Relaxed structures: FeCoPtNi

Shear strain was applied to FeCoPtNi between [001] and [010]. The strain is the decrease of the right angle between them, in hundredths of a radian. Indices refer to the conventional cell of the ordered crystal (Pmmm). On the tetragonal axes of the simpler crystal in which Fe and Co aren't told apart, [001] is of the type <001> and [010] is of the type <100>. Only the atoms relaxed in the strained cells.

FeCoPtNi (Pmmm), +1.8% shear strain between [001] and [010], spin-polarized, relaxed in PBEsol (VASP):
{"group": "P2/m", "cell": {"a": 3.607, "b": 3.584, "c": 3.685, "beta": 91.03}, "sites": [["Co", "1e", 0.5, 0.5, 0], ["Fe", "1a", 0, 0, 0], ["Ni", "1f", 0, 0.5, 0.5], ["Pt", "1g", 0.5, 0, 0.5]]}

FeCoPtNi (Pmmm), +3.6% shear strain between [001] and [010], spin-polarized, relaxed in PBEsol (VASP):
{"group": "P2/m", "cell": {"a": 3.607, "b": 3.584, "c": 3.686, "beta": 92.06}, "sites": [["Co", "1e", 0.5, 0.5, 0], ["Fe", "1a", 0, 0, 0], ["Ni", "1f", 0, 0.5, 0.5], ["Pt", "1g", 0.5, 0, 0.5]]}

FeCoPtNi (Pmmm), +5.4% shear strain between [001] and [010], spin-polarized, relaxed in PBEsol (VASP):
{"group": "P2/m", "cell": {"a": 3.608, "b": 3.584, "c": 3.687, "beta": 93.09}, "sites": [["Co", "1e", 0.5, 0.5, 0], ["Fe", "1a", 0, 0, 0], ["Ni", "1f", 0, 0.5, 0.5], ["Pt", "1g", 0.5, 0, 0.5]]}
